Relaxed structures: InSe

The amount of As in InSe was varied, by putting it in place of one Se atom (site 1 of 2) in cells of 32 and 8 atoms. In each cell the atoms and the lattice relaxed.

As substituting for Se (site 1 of 2) in InSe (P-6m2), 6.25% As, spin-polarized, relaxed in PBE+D3(BJ) (VASP):
{"group": "P3m1", "cell": {"a": 8.125, "c": 16.302}, "sites": [["As", "1a", 0, 0, 0.8283], ["In", "1b", "1/3", "2/3", 0.0853], ["In", "1b", "1/3", "2/3", 0.914], ["In", "1c", "2/3", "1/3", 0.4155], ["In", "1c", "2/3", "1/3", 0.5872], ["In", "3d", 0.1668, 0.3337, 0.4155], ["In", "3d", 0.1671, 0.3342, 0.5869], ["In", "3d", 0.3169, 0.1584, 0.9112], ["In", "3d", 0.3338, 0.1669, 0.0831], ["Se", "1a", 0, 0, 0.1619], ["Se", "1b", "1/3", "2/3", 0.3376], ["Se", "1b", "1/3", "2/3", 0.6648], ["Se", "3d", 0.3323, 0.1662, 0.6642], ["Se", "3d", 0.3332, 0.1666, 0.3381], ["Se", "3d", 0.5004, 0.0008, 0.1625], ["Se", "3d", 0.501, 0.002, 0.8404]]}

As substituting for Se (site 1 of 2) in InSe (P-6m2), 25% As, relaxed in PBE+D3(BJ) (VASP):
8
Lattice="4.0559 0 0 -2.028 3.5125 0 0 0 16.2071" pbc="T T T"
In 0 2.342 1.322
Se 2.028 1.171 2.606
Se 0 2.342 5.496
In 0 0 6.768
In 0 0 9.566
Se 0 2.342 10.853
As 2.028 1.171 13.51
In 0 2.342 14.707
